Relaxed structures: TiRu

Hydrostatic pressure was applied to TiRu. The atoms and the lattice relaxed at each pressure.

TiRu (Pm-3m), at 2 GPa, relaxed in PBEsol (VASP):
{"group": "Pm-3m", "cell": {"a": 3.035}, "sites": [["Ru", "1b", 0.5, 0.5, 0.5], ["Ti", "1a", 0, 0, 0]]}

TiRu (Pm-3m), at 2 GPa, relaxed in PBE (GPAW):
{"group": "Pm-3m", "cell": {"a": 3.071}, "sites": [["Ru", "1b", 0.5, 0.5, 0.5], ["Ti", "1a", 0, 0, 0]]}

TiRu (Pm-3m), at 2 GPa, relaxed in r2SCAN (VASP):
{"group": "Pm-3m", "cell": {"a": 3.061}, "sites": [["Ru", "1b", 0.5, 0.5, 0.5], ["Ti", "1a", 0, 0, 0]]}

TiRu (Pm-3m), at 4 GPa, relaxed in PBEsol (VASP):
{"group": "Pm-3m", "cell": {"a": 3.027}, "sites": [["Ru", "1b", 0.5, 0.5, 0.5], ["Ti", "1a", 0, 0, 0]]}

TiRu (Pm-3m), at 4 GPa, relaxed in PBE (GPAW):
{"group": "Pm-3m", "cell": {"a": 3.062}, "sites": [["Ru", "1b", 0.5, 0.5, 0.5], ["Ti", "1a", 0, 0, 0]]}

TiRu (Pm-3m), at 4 GPa, relaxed in r2SCAN (VASP):
{"group": "Pm-3m", "cell": {"a": 3.052}, "sites": [["Ru", "1b", 0.5, 0.5, 0.5], ["Ti", "1a", 0, 0, 0]]}
